Relaxed structures: C10H24N2O4

In C10H24N2O4, every N atom was replaced by P, As or Bi. Each began in the structure of C10H24N2O4, and the atoms and the lattice relaxed within its symmetry.

C10H24N2O4 (C2/m), relaxed in rVV10:
{"group": "C2/m", "cell": {"a": 11.214, "b": 7.689, "c": 8.619, "beta": 114.15}, "sites": [["C", "4g", 0, 0.1023, 0], ["C", "4i", 0.1131, 0.5, 0.3059], ["C", "4i", 0.2399, 0.5, 0.2782], ["C", "8j", 0.1791, 0.1641, 0.6478], ["H", "4i", 0.1364, 0.5, 0.4427], ["H", "4i", 0.2141, 0, 0.9372], ["H", "8j", 0.054, 0.384, 0.2491], ["H", "8j", 0.0918, 0.1669, 0.6751], ["H", "8j", 0.1483, 0.3871, 0.0331], ["H", "8j", 0.1485, 0.1667, 0.5096], ["H", "8j", 0.2364, 0.282, 0.7025], ["N", "4i", 0.2022, 0.5, 0.0877], ["O", "8j", 0.0886, 0.1764, 0.9682]]}

C10H24P2O4 (C2/m), relaxed in rVV10:
{"group": "C2/m", "cell": {"a": 12.274, "b": 8.614, "c": 8.015, "beta": 118.78}, "sites": [["C", "4g", 0, 0.0925, 0], ["C", "4i", 0.1418, 0.5, 0.357], ["C", "4i", 0.2498, 0, 0.6888], ["C", "8j", 0.1699, 0.1473, 0.6126], ["H", "4i", 0.1803, 0.5, 0.5125], ["H", "4i", 0.2128, 0, 0.9855], ["H", "8j", 0.0837, 0.3958, 0.3007], ["H", "8j", 0.0979, 0.1517, 0.6564], ["H", "8j", 0.1124, 0.3601, 0.9753], ["H", "8j", 0.1243, 0.1469, 0.4561], ["H", "8j", 0.2274, 0.2523, 0.6645], ["O", "8j", 0.053, 0.1589, 0.9167], ["P", "4i", 0.1847, 0.5, 0.0502]]}
